HfNbN (Pmn21)

This crystal was derived from HfZrN (Pmn21; itself made from Zr2N by substitution) by replacing Zr by Nb.

How was it computed?
The geometry is from r2SCAN (500 eV cutoff) under symmetry constraints. Values from the hybrid HSE06 follow a separate relaxation.

Computing times, on virtual CPUs of a shared Intel Xeon server
Method | k-points | One run
r2SCAN | 11×7×7 | 3.1 min on 1 CPU
r2SCAN+SOC | 11×7×7 | 3.1 min on 2 CPUs
HSE06 | 9×6×6 | 4.3 min on 4 CPUs
One run is the wall time to compute the 6-atom cell from scratch, at fixed geometry with those k-points, plus any analysis of its bands, orbitals and charges, which differs between methods.

The plasma energy is the unscreened one, from the bands' slopes on the Fermi surface, which was sampled on a fine grid of its own, and not on the k-mesh. It is not the plasmon's energy, which is shifted by transitions between bands. Among metals that have been measured, Drude fits to optical data mostly come within 10% of such values for simple and noble metals. They are up to about 40% lower for transition metals and their compounds, and lower still for strongly correlated ones. The mean over directions is a root mean square. Spin-orbit coupling can matter with Hf: in tests on metals with 5d elements, it lowered the plasma energy by 5% typically and 17% at most. The resistivity is only the part that phonons cause in a perfect, ordered crystal, by the Boltzmann equation with harmonic phonons and no thermal expansion. In tests, half of 74 compounds measured 1.1 to 2 times r2SCAN's value, or 1.2 to 2.1 times PBEsol's, in part from their defects. A quarter measured more, carbides often several times as much, and a few about a third less than was computed. Spin-orbit coupling is left out, and can matter with Hf: in tests with Ta, W, Re, Ir and Pt, leaving it out put the resistivity 4 to 36% low. The mean over directions is the inverse of the mean conductivity, and is near a polycrystal's value. HSE06 tends to make a metal's bands too wide and its moments too large, so a GGA is often nearer to measurement.

Where are the atoms?
The crystal is orthorhombic (Pmn21). Its primitive cell in extended XYZ format, in Å:
6
Lattice="3.0898 0 0 0 5.5564 0 0 0 4.9967" pbc="T T T"
N 0 4.199 0.004
N 1.545 1.357 2.502
Nb 0 0.496 1.219
Nb 1.545 5.06 3.717
Hf 0 2.26 3.774
Hf 1.545 3.296 1.276

What does the calculation predict?
Method | Formation energy (eV/atom) | Volume per atom (Å³) | Resistivity from phonons at 300 K (mean over directions), in μΩ cm | Drude plasma energy (mean over directions), in eV
r2SCAN | −1.219 | 14.30 | 34.7 | 2.42
HSE06 | −1.185 | 14.18 | n/a | n/a

It has no band gap in r2SCAN, and the states at the Fermi level are mainly Nb d and Hf d. It has none in HSE06 either.

What is known of its stability?
At 0 K, r2SCAN finds no imaginary vibration in a supercell of 96 atoms.